Relaxed structures: CsKMg2Sb2

One point defect at a time was put into CsKMg2Sb2: Cs-on-K antisite; Sb vacancy (site 2 of 2); Cu interstitial. The perfect cell has 24 atoms. Its lattice was held, and the atoms relaxed.

A neutral Cs-on-K antisite in CsKMg2Sb2 (P4mm), 24-atom cell, relaxed in r2SCAN (VASP):
{"group": "I4mm", "cell": {"a": 9.756, "c": 17.706}, "sites": [["Cs", "2a", 0, 0, 0.6138], ["Cs", "8c", 0.2478, 0.2478, 0.2494], ["K", "2a", 0, 0, 0.092], ["K", "4b", 0, 0.5, 0.092], ["Mg", "8d", 0, 0.2487, 0.9309], ["Mg", "8d", 0, 0.2498, 0.4327], ["Sb", "2a", 0, 0, 0.3426], ["Sb", "2a", 0, 0, 0.8409], ["Sb", "4b", 0, 0.5, 0.3418], ["Sb", "8c", 0.248, 0.248, 0.0241]]}

A neutral Cs-on-K antisite in CsKMg2Sb2 (P4mm), 24-atom cell, relaxed in PBEsol (VASP):
{"group": "I4mm", "cell": {"a": 9.691, "c": 17.346}, "sites": [["Cs", "2a", 0, 0, 0.6118], ["Cs", "8c", 0.2483, 0.2483, 0.2506], ["K", "2a", 0, 0, 0.0945], ["K", "4b", 0, 0.5, 0.0946], ["Mg", "8d", 0, 0.2487, 0.9305], ["Mg", "8d", 0, 0.25, 0.4321], ["Sb", "2a", 0, 0, 0.339], ["Sb", "2a", 0, 0, 0.8376], ["Sb", "4b", 0, 0.5, 0.3382], ["Sb", "8c", 0.2481, 0.2481, 0.026]]}

A neutral Sb vacancy (site 2 of 2) in CsKMg2Sb2 (P4mm), 24-atom cell, relaxed in r2SCAN (VASP):
{"group": "I4mm", "cell": {"a": 9.756, "c": 17.706}, "sites": [["Cs", "8c", 0.249, 0.249, 0.2515], ["K", "2a", 0, 0, 0.0856], ["K", "2a", 0, 0, 0.5958], ["K", "4b", 0, 0.5, 0.0934], ["Mg", "8d", 0, 0.2419, 0.4327], ["Mg", "8d", 0, 0.2514, 0.9325], ["Sb", "2a", 0, 0, 0.843], ["Sb", "4b", 0, 0.5, 0.343], ["Sb", "8c", 0.25, 0.25, 0.0256]]}

A neutral Sb vacancy (site 2 of 2) in CsKMg2Sb2 (P4mm), 24-atom cell, relaxed in PBEsol (VASP):
{"group": "I4mm", "cell": {"a": 9.691, "c": 17.346}, "sites": [["Cs", "8c", 0.2496, 0.2496, 0.2528], ["K", "2a", 0, 0, 0.0874], ["K", "2a", 0, 0, 0.5972], ["K", "4b", 0, 0.5, 0.0951], ["Mg", "8d", 0, 0.2423, 0.4318], ["Mg", "8d", 0, 0.2511, 0.9318], ["Sb", "2a", 0, 0, 0.839], ["Sb", "4b", 0, 0.5, 0.3393], ["Sb", "8c", 0.2499, 0.2499, 0.0272]]}

A neutral Cu interstitial in CsKMg2Sb2 (P4mm), 24-atom cell, spin-polarized, relaxed in r2SCAN (VASP):
25
Lattice="0 -9.7559 0 -9.7559 0 0 4.8779 4.8779 -8.8532" pbc="T T T"
Cs 0.074 -4.878 -8.849
Cs 4.804 -4.878 -8.849
K 2.439 -2.05 -6.402
K 2.439 2.05 -6.402
K -2.439 -2.449 -6.149
K -2.439 2.449 -6.149
Cu 2.439 -4.878 -5.886
Sb -4.898 -4.878 -4.955
Sb 0.02 -4.878 -4.955
Sb -4.864 0 -4.917
Sb -0.014 0 -4.917
Mg -4.904 -7.317 -3.285
Mg 0.026 -7.317 -3.285
Mg -4.904 -2.439 -3.285
Mg 0.026 -2.439 -3.285
Mg -2.439 0 -3.279
Mg -7.317 -4.878 -3.209
Mg -2.439 -4.878 -3.239
Mg -7.317 0 -3.243
Sb -7.317 -7.327 -1.653
Sb -2.439 -7.299 -1.72
Sb -2.439 -2.457 -1.72
Sb -7.317 -2.429 -1.653
Cs -4.92 -4.878 -0.075
Cs 0.042 -4.878 -0.075

A neutral Cu interstitial in CsKMg2Sb2 (P4mm), 24-atom cell, spin-polarized, relaxed in PBEsol (VASP):
25
Lattice="0 -9.6908 0 -9.6908 0 0 4.8454 4.8454 -8.6731" pbc="T T T"
K 2.423 -2.027 -6.307
K 2.423 2.027 -6.307
K -2.423 -2.428 -6.059
K -2.423 2.428 -6.059
Cu 2.423 -4.845 -5.674
Sb -4.846 -4.845 -4.917
Sb 0 -4.845 -4.917
Sb -4.826 0 -4.845
Sb -0.019 0 -4.845
Mg -4.869 -7.268 -3.215
Mg 0.024 -7.268 -3.215
Mg -2.423 -4.845 -3.176
Mg -4.869 -2.423 -3.215
Mg 0.024 -2.423 -3.215
Mg -7.268 0 -3.185
Mg -2.423 0 -3.192
Mg -7.268 -4.845 -3.08
Sb -7.268 -7.284 -1.557
Sb -2.423 -7.248 -1.608
Sb -7.268 -2.407 -1.557
Sb -2.423 -2.443 -1.608
Cs -4.889 -4.845 -0.088
Cs 0.044 -4.845 -0.088
Cs -4.791 0 -0.047
Cs -0.055 0 -0.047
